Relaxed structures: Al6N3PAs2

A uniaxial stress strained Al6N3PAs2 along [001]. Positive strain is tensile. Indices refer to the conventional cell of the ordered crystal (Cm). The atoms and the rest of the lattice relaxed, so that the only stress is the imposed one.

Al6N3PAs2 (Cm), -1.5% uniaxial strain along [001], relaxed in PBEsol (Quantum ESPRESSO):
{"group": "Cm", "cell": {"a": 13.246, "b": 3.514, "c": 8.095, "beta": 105.15}, "sites": [["Al", "2a", 0.0841, 0, 0.5812], ["Al", "2a", 0.0978, 0, 0.1981], ["Al", "2a", 0.1791, 0.5, 0.9241], ["Al", "2a", 0.265, 0.5, 0.5876], ["Al", "2a", 0.42, 0, 0.3121], ["Al", "2a", 0.4537, 0, 0.9146], ["As", "2a", 0.3028, 0, 0.0207], ["As", "2a", 0.4468, 0.5, 0.7247], ["N", "2a", 0.0003, 0, 0.3439], ["N", "2a", 0.0849, 0.5, 0.0765], ["N", "2a", 0.1458, 0.5, 0.6734], ["P", "2a", 0.2599, 0, 0.403]]}

Al6N3PAs2 (Cm), -3% uniaxial strain along [001], relaxed in PBEsol (Quantum ESPRESSO):
{"group": "Cm", "cell": {"a": 13.319, "b": 3.525, "c": 7.972, "beta": 104.91}, "sites": [["Al", "2a", 0.0843, 0, 0.5817], ["Al", "2a", 0.0977, 0, 0.1977], ["Al", "2a", 0.1804, 0.5, 0.9262], ["Al", "2a", 0.2645, 0.5, 0.5891], ["Al", "2a", 0.4201, 0, 0.3131], ["Al", "2a", 0.4548, 0, 0.9145], ["As", "2a", 0.3031, 0, 0.0189], ["As", "2a", 0.4457, 0.5, 0.7229], ["N", "2a", 0.0854, 0.5, 0.0767], ["N", "2a", 0.1449, 0.5, 0.6736], ["N", "2a", 0.4997, 0.5, 0.3428], ["P", "2a", 0.2594, 0, 0.403]]}

Al6N3PAs2 (Cm), -4.5% uniaxial strain along [001], relaxed in PBEsol (Quantum ESPRESSO):
{"group": "Cm", "cell": {"a": 13.396, "b": 3.535, "c": 7.849, "beta": 104.72}, "sites": [["Al", "2a", 0.0843, 0, 0.5821], ["Al", "2a", 0.0978, 0, 0.1975], ["Al", "2a", 0.1816, 0.5, 0.9282], ["Al", "2a", 0.264, 0.5, 0.591], ["Al", "2a", 0.4201, 0, 0.3138], ["Al", "2a", 0.456, 0, 0.9147], ["As", "2a", 0.3033, 0, 0.0163], ["As", "2a", 0.4447, 0.5, 0.7212], ["N", "2a", 0.0861, 0.5, 0.0772], ["N", "2a", 0.1438, 0.5, 0.6733], ["N", "2a", 0.4991, 0.5, 0.3414], ["P", "2a", 0.2592, 0, 0.4032]]}

Al6N3PAs2 (Cm), -4.5% uniaxial strain along [001], other dimensions held, relaxed in PBEsol (Quantum ESPRESSO):
{"group": "Cm", "cell": {"a": 13.129, "b": 3.505, "c": 7.849, "beta": 104.8}, "sites": [["Al", "2a", 0.0875, 0, 0.579], ["Al", "2a", 0.0974, 0, 0.1964], ["Al", "2a", 0.1777, 0.5, 0.9245], ["Al", "2a", 0.2672, 0.5, 0.5921], ["Al", "2a", 0.4207, 0, 0.3139], ["Al", "2a", 0.4527, 0, 0.9152], ["As", "2a", 0.3003, 0, 0.0191], ["As", "2a", 0.4492, 0.5, 0.7242], ["N", "2a", 0.0842, 0.5, 0.079], ["N", "2a", 0.1448, 0.5, 0.6715], ["N", "2a", 0.4986, 0.5, 0.3414], ["P", "2a", 0.2597, 0, 0.4037]]}
